Relaxed structures: BaSrSi4

In BaSrSi4, every Si atom was replaced by Ga, Ge, Sn or Pb. Each began in the structure of BaSrSi4, and the atoms and the lattice relaxed within its symmetry.

BaSrGa4 (started in P2/m), relaxed in PBEsol (GPAW) (doubtful: it relaxed to a cell whose proportions differ from the given one's by over 8%):
{"group": "Pmmm", "cell": {"a": 4.355, "b": 4.898, "c": 7.551}, "sites": [["Ba", "1d", 0.5, 0, 0.5], ["Ga", "2r", 0, 0.5, 0.3304], ["Ga", "2t", 0.5, 0.5, 0.1642], ["Sr", "1a", 0, 0, 0]]}

BaSrGe4 (P2/m), relaxed in PBEsol (GPAW):
{"group": "P2/m", "cell": {"a": 5.178, "b": 4.182, "c": 7.212, "beta": 90.3}, "sites": [["Ba", "1f", 0, 0.5, 0.5], ["Ge", "2m", 0.4208, 0, 0.6722], ["Ge", "2n", 0.3967, 0.5, 0.1607], ["Sr", "1a", 0, 0, 0]]}

BaSrSn4 (P2/m), relaxed in PBEsol (GPAW):
{"group": "P2/m", "cell": {"a": 5.395, "b": 4.63, "c": 7.964, "beta": 90.36}, "sites": [["Ba", "1f", 0, 0.5, 0.5], ["Sn", "2m", 0.4036, 0, 0.6722], ["Sn", "2n", 0.3786, 0.5, 0.1608], ["Sr", "1a", 0, 0, 0]]}

BaSrPb4 (P2/m), relaxed in r2SCAN (VASP):
{"group": "P2/m", "cell": {"a": 5.39, "b": 4.866, "c": 8.369, "beta": 90.53}, "sites": [["Ba", "1f", 0, 0.5, 0.5], ["Pb", "2m", 0.3909, 0, 0.6728], ["Pb", "2n", 0.3653, 0.5, 0.1604], ["Sr", "1a", 0, 0, 0]]}

BaSrPb4 (P2/m), relaxed in PBEsol (GPAW):
{"group": "P2/m", "cell": {"a": 5.225, "b": 4.852, "c": 8.329, "beta": 90.71}, "sites": [["Ba", "1f", 0, 0.5, 0.5], ["Pb", "2m", 0.3892, 0, 0.6724], ["Pb", "2n", 0.3649, 0.5, 0.1608], ["Sr", "1a", 0, 0, 0]]}

BaSrGe4 (P2/m), held on the lattice of BaSrSi4, relaxed in r2SCAN (VASP):
{"group": "P2/m", "cell": {"a": 5.28, "b": 4.021, "c": 6.947, "beta": 90.3}, "sites": [["Ba", "1f", 0, 0.5, 0.5], ["Ge", "2m", 0.422, 0, 0.6722], ["Ge", "2n", 0.3966, 0.5, 0.1605], ["Sr", "1a", 0, 0, 0]]}

BaSrGe4 (P2/m), held on the lattice of BaSrSi4, relaxed in PBEsol (GPAW):
{"group": "P2/m", "cell": {"a": 5.135, "b": 4.009, "c": 6.947, "beta": 90.19}, "sites": [["Ba", "1f", 0, 0.5, 0.5], ["Ge", "2m", 0.4208, 0, 0.6722], ["Ge", "2n", 0.3948, 0.5, 0.1605], ["Sr", "1a", 0, 0, 0]]}
